Relaxed structures: SnGeO4

In SnGeO4, every Ge atom was replaced by Si or Hf. Each began in the structure of SnGeO4, and the atoms and the lattice relaxed within its symmetry.

SnGeO4 (Pnc2), relaxed in PBEsol (VASP):
{"group": "Pnc2", "cell": {"a": 5.016, "b": 4.567, "c": 5.551}, "sites": [["Ge", "2b", 0.5, 0, 0.8356], ["O", "4c", 0.1892, 0.2132, 0.8884], ["O", "4c", 0.3411, 0.7447, 0.6081], ["Sn", "2a", 0, 0, 0.1715]]}

SnGeO4 (Pnc2), relaxed in LAK (VASP):
{"group": "Pnc2", "cell": {"a": 5.031, "b": 4.577, "c": 5.577}, "sites": [["Ge", "2b", 0.5, 0, 0.8359], ["O", "4c", 0.1866, 0.2136, 0.8872], ["O", "4c", 0.3411, 0.7423, 0.6099], ["Sn", "2a", 0, 0, 0.1699]]}

SnGeO4 (Pnc2), relaxed in AM05 (SIESTA):
{"group": "Pnc2", "cell": {"a": 5.05, "b": 4.595, "c": 5.589}, "sites": [["Ge", "2b", 0.5, 0, 0.8331], ["O", "4c", 0.1906, 0.2146, 0.8919], ["O", "4c", 0.3387, 0.7466, 0.6045], ["Sn", "2a", 0, 0, 0.1741]]}

SnSiO4 (Pnc2), unstable to distortion according to a learned potential, relaxed in LAK (VASP) (doubtful: it relaxed to a cell whose proportions differ from the given one's by over 8%):
{"group": "Pnc2", "cell": {"a": 4.657, "b": 4.587, "c": 5.846}, "sites": [["O", "4c", 0.2168, 0.1996, 0.8886], ["O", "4c", 0.3268, 0.735, 0.1287], ["Si", "2b", 0.5, 0, 0.7885], ["Sn", "2a", 0, 0, 0.1769]]}

SnSiO4 (Pnc2), unstable to distortion according to a learned potential, relaxed in AM05 (SIESTA):
{"group": "Pnc2", "cell": {"a": 4.901, "b": 4.484, "c": 5.418}, "sites": [["O", "4c", 0.2023, 0.1978, 0.8839], ["O", "4c", 0.3502, 0.7483, 0.1097], ["Si", "2b", 0.5, 0, 0.8337], ["Sn", "2a", 0, 0, 0.179]]}

SnHfO4 (Pnc2), relaxed in PBEsol (VASP):
{"group": "Pnc2", "cell": {"a": 5.208, "b": 4.86, "c": 5.689}, "sites": [["Hf", "2b", 0.5, 0, 0.8156], ["O", "4c", 0.1769, 0.2321, 0.8987], ["O", "4c", 0.3287, 0.7208, 0.6074], ["Sn", "2a", 0, 0, 0.1723]]}

SnHfO4 (Pnc2), relaxed in LAK (VASP):
{"group": "Pnc2", "cell": {"a": 5.241, "b": 4.851, "c": 5.748}, "sites": [["Hf", "2b", 0.5, 0, 0.8184], ["O", "4c", 0.173, 0.2309, 0.8951], ["O", "4c", 0.3285, 0.721, 0.611], ["Sn", "2a", 0, 0, 0.1694]]}

SnHfO4 (Pnc2), relaxed in AM05 (SIESTA):
{"group": "Pnc2", "cell": {"a": 5.227, "b": 4.881, "c": 5.708}, "sites": [["Hf", "2b", 0.5, 0, 0.812], ["O", "4c", 0.1806, 0.2321, 0.9013], ["O", "4c", 0.3288, 0.7219, 0.6051], ["Sn", "2a", 0, 0, 0.1753]]}

SnHfO4 (Pnc2), held on the lattice of SnGeO4, relaxed in PBEsol (VASP):
{"group": "Pnc2", "cell": {"a": 5.016, "b": 4.567, "c": 5.55}, "sites": [["Hf", "2b", 0.5, 0, 0.8027], ["O", "4c", 0.189, 0.2485, 0.918], ["O", "4c", 0.3175, 0.729, 0.5891], ["Sn", "2a", 0, 0, 0.183]]}

SnHfO4 (Pnc2), held on the lattice of SnGeO4, relaxed in LAK (VASP):
{"group": "Pnc2", "cell": {"a": 5.032, "b": 4.577, "c": 5.577}, "sites": [["Hf", "2b", 0.5, 0, 0.8075], ["O", "4c", 0.1827, 0.2454, 0.912], ["O", "4c", 0.3194, 0.7287, 0.5949], ["Sn", "2a", 0, 0, 0.1787]]}

SnHfO4 (Pnc2), held on the lattice of SnGeO4, relaxed in AM05 (SIESTA):
{"group": "Pnc2", "cell": {"a": 5.05, "b": 4.595, "c": 5.589}, "sites": [["Hf", "2b", 0.5, 0, 0.8018], ["O", "4c", 0.1907, 0.247, 0.9182], ["O", "4c", 0.3186, 0.7297, 0.5887], ["Sn", "2a", 0, 0, 0.1844]]}
